Al9PtNi2 (P4/mmm)

This crystal was derived from Fe9PtNi2 (P4/mmm; itself made from Fe3Ni by substitution) by replacing Fe by Al.

VASP relaxed the cell in PBEsol, with PBE PAW potentials (Al, Ni, Pt), a 500 eV cutoff, Gaussian smearing of 0.1 eV. A copy was also relaxed with the machine-learned potential PET-OMat-S.

Computing times, on virtual CPUs of a shared server
Method | k-points | One run
PBEsol (VASP) | 7×7×3 | 1.7 min on 1 CPU
PET-OMat-S | n/a | under 1 s on 1 CPU
One run is the wall time to compute the 12-atom cell from scratch, at fixed geometry with those k-points, plus any analysis of its bands, orbitals and charges, which differs between methods.

The cell's proportions changed by 27% as it relaxed. The density of states is a broadened average over interpolated bands, and can be 20% or more from the value at the Fermi level itself. The properties listed below are for a state with no moment on Ni.

The crystal is tetragonal (P4/mmm). Its primitive cell in POSCAR format:
Al9PtNi2
1.0
3.8625 0 0
0 3.8625 0
0 0 11.4269
Al Ni Pt
9 2 1
Direct
0 0.5 0.8268
0.5 0.5 0.6641
0.5 0 0.8268
0 0.5 0.1732
0.5 0.5 0
0.5 0 0.1732
0 0.5 0.5
0.5 0.5 0.3359
0.5 0 0.5
0 0 0.6691
0 0 0.3309
0 0 0

At 0 K, PET-OMat-S finds no imaginary vibration in a supercell of 48 atoms.

Property | PBEsol | PET-OMat-S
Formation energy (eV/atom) | −0.298 | −0.308
Volume per atom (Å³) | 14.21 | 14.35
Bulk modulus (GPa) | n/a | 118
Density of states within 0.4 eV of E_F (states/eV per atom) | 0.44 | n/a

It has no band gap in PBEsol.